Relaxed structures: Sr2In2O5

In Sr2In2O5, one O atom in 20 (site 1 of 3) was replaced by P or S. All runs used one cell of 36 atoms, in which the atoms and the lattice relaxed.

P substituting for O (site 1 of 3) in Sr2In2O5 (Ima2), 1 in 20, spin-polarized, relaxed in r2SCAN (VASP):
36
Lattice="0 6.0714 5.9067 0 -6.0526 5.8871 8.1166 3.0263 -2.9436" pbc="T T T"
O 5.902 2.596 -0.225
Sr 1.856 0.161 0.041
Sr 6.261 0.161 0.041
O 7.86 4.507 1.467
O 4.058 3.81 2.224
O 2.262 0.544 2.643
O 5.855 0.544 2.643
O 5.943 6.471 2.705
In 0.089 0.018 2.942
In 8.028 0.018 2.942
Sr 1.762 2.96 2.89
Sr 6.355 2.96 2.89
In 4.058 5.77 3.052
In 4.058 -0.234 3.253
O 0.231 -1.474 4.425
O 7.886 -1.474 4.425
O 0.213 4.61 4.432
O 7.904 4.61 4.432
O 4.058 5.356 5.139
O 4.058 -0.583 5.359
O 2.241 2.538 5.392
O 5.876 2.538 5.392
O 2.215 -3.457 5.662
In 0.084 3.007 5.84
In 8.033 3.007 5.84
In 4.058 3.358 5.85
In 4.058 -2.613 6.002
Sr 1.724 0.133 5.99
Sr 6.393 0.133 5.99
O 0.257 -1.546 7.354
O 0.31 4.527 7.362
O 7.807 4.527 7.362
P 4.058 3.48 8.334
O 2.173 0.418 8.592
Sr 1.429 2.782 9.012
Sr 6.688 2.782 9.012

P substituting for O (site 1 of 3) in Sr2In2O5 (Ima2), 1 in 20, spin-polarized, relaxed in PBEsol (VASP):
36
Lattice="0 6.0594 5.8908 0 -6.0395 5.8701 8.051 3.0198 -2.935" pbc="T T T"
O 5.858 2.57 -0.244
Sr 1.853 0.163 0.055
Sr 6.198 0.163 0.055
O 7.774 4.494 1.477
O 4.025 3.804 2.212
O 2.251 0.553 2.605
O 5.8 0.553 2.605
O 5.893 6.493 2.66
In 0.092 0.022 2.943
In 7.959 0.022 2.943
Sr 1.76 2.95 2.889
Sr 6.291 2.95 2.889
In 4.025 5.765 3.041
In 4.025 -0.28 3.223
O 0.241 -1.457 4.431
O 7.81 -1.457 4.431
O 0.246 4.618 4.436
O 7.805 4.618 4.436
O 4.025 5.346 5.129
O 4.025 -0.576 5.34
O 2.223 2.511 5.357
O 5.828 2.511 5.357
O 2.193 -3.47 5.626
In 0.087 3.004 5.828
In 7.964 3.004 5.828
In 4.025 3.349 5.858
In 4.025 -2.605 5.97
Sr 1.717 0.137 5.983
Sr 6.334 0.137 5.983
O 0.277 -1.545 7.347
O 0.317 4.521 7.349
O 7.734 4.521 7.349
P 4.025 3.415 8.335
O 2.158 0.454 8.53
Sr 1.402 2.782 8.997
Sr 6.649 2.782 8.997

S substituting for O (site 1 of 3) in Sr2In2O5 (Ima2), 1 in 20, relaxed in r2SCAN (VASP):
36
Lattice="0 6.0758 5.8958 0 -6.0533 5.8724 8.1086 3.0267 -2.9362" pbc="T T T"
O 5.887 2.591 -0.226
Sr 1.83 0.153 0.045
Sr 6.279 0.153 0.045
O 7.855 4.511 1.461
O 4.054 3.784 2.253
O 2.252 0.539 2.642
O 5.857 0.539 2.642
O 5.917 6.479 2.69
In 0.064 0.012 2.924
In 8.044 0.012 2.924
Sr 1.742 2.949 2.898
Sr 6.367 2.949 2.898
In 4.054 5.745 3.067
In 4.054 -0.184 3.255
O 0.232 -1.471 4.413
O 7.876 -1.471 4.413
O 0.221 4.602 4.415
O 7.887 4.602 4.415
O 4.054 5.352 5.161
O 4.054 -0.606 5.333
O 2.239 2.537 5.414
O 5.869 2.537 5.414
O 2.222 -3.463 5.646
In 0.062 3.017 5.833
In 8.046 3.017 5.833
In 4.054 3.351 5.835
In 4.054 -2.623 6.015
Sr 1.717 0.134 5.964
Sr 6.391 0.134 5.964
O 0.253 -1.543 7.334
O 0.287 4.525 7.348
O 7.822 4.525 7.348
S 4.054 3.592 8.284
O 2.191 0.426 8.562
Sr 1.477 2.812 8.953
Sr 6.632 2.812 8.953

S substituting for O (site 1 of 3) in Sr2In2O5 (Ima2), 1 in 20, relaxed in PBEsol (VASP):
36
Lattice="0 6.0671 5.8825 0 -6.0469 5.8614 8.0359 3.0234 -2.9307" pbc="T T T"
O 5.835 2.563 -0.253
Sr 1.82 0.154 0.059
Sr 6.216 0.154 0.059
O 7.764 4.499 1.472
O 4.018 3.774 2.244
O 2.235 0.556 2.603
O 5.801 0.556 2.603
O 5.862 6.501 2.646
In 0.065 0.011 2.927
In 7.971 0.011 2.927
Sr 1.73 2.94 2.902
Sr 6.306 2.94 2.902
In 4.018 5.736 3.054
In 4.018 -0.195 3.242
O 0.249 -1.46 4.422
O 7.787 -1.46 4.422
O 0.249 4.607 4.422
O 7.787 4.607 4.422
O 4.018 5.348 5.148
O 4.018 -0.603 5.322
O 2.22 2.506 5.38
O 5.815 2.506 5.38
O 2.201 -3.484 5.608
In 0.063 3.012 5.828
In 7.973 3.012 5.828
In 4.018 3.346 5.825
In 4.018 -2.622 5.994
Sr 1.706 0.136 5.967
Sr 6.33 0.136 5.967
O 0.272 -1.548 7.333
O 0.297 4.514 7.343
O 7.739 4.514 7.343
S 4.018 3.578 8.265
O 2.174 0.455 8.508
Sr 1.458 2.806 8.948
Sr 6.577 2.806 8.948
